Computed properties of Y4BiTe3 (P2/c)

This crystal was built from Y4BiTe3 (I4/mmm) by rearranging the Te and Bi atoms into a pattern of space group P2/c.

Structure relaxed by r2SCAN in the program VASP. Relaxed separately: PBEsol (VASP) and the machine-learned potential PET-MAD-S 1.6.

Computing times, on virtual CPUs of a shared Intel Xeon server
Method | k-points | One run
r2SCAN (VASP) | 5×5×4 | not given
r2SCAN (GPAW) | 5×5×4 | 19 min on 8 CPUs
PBEsol (VASP) | 5×5×4 | not given
PET-MAD-S 1.6 | n/a | under 1 s on 1 CPU
One run is the wall time to compute the 16-atom cell from scratch, at fixed geometry with those k-points, plus any analysis of its bands, orbitals and charges, which differs between methods.

The density of states is a broadened average over interpolated bands, and can be 20% or more from the value at the Fermi level itself. The k-mesh alone can make changes of about 3% in the density of states, so its trend here is hardly resolved.

The crystal is monoclinic, P2/c (No. 13), with a = 7.599 Å, b = 8.757 Å, c = 7.612 Å, β = 109.4°. Its sites are Y 4g (0.750, 0.125, 0.000), 4g (0.247, 0.376, 0.000); Te 2f (1/2, 0.624, 1/4), 2e (0, 0.125, 3/4), 2e (0, 0.375, 1/4); Bi 2f (1/2, 0.126, 1/4).

Method | Formation energy (eV/atom) | Volume per atom (Å³) | Density of states within 0.4 eV of E_F (states/eV per atom)
r2SCAN | −1.451 | 29.87 | 0.50
PBEsol | −1.281 | 28.68 | 0.50
PET-MAD-S 1.6 | −1.443 | 29.83 | n/a

It has no band gap in r2SCAN, and the states at the Fermi level are mainly Y d.

At 0 K, PET-MAD-S 1.6 finds a vibration that is very soft or unstable.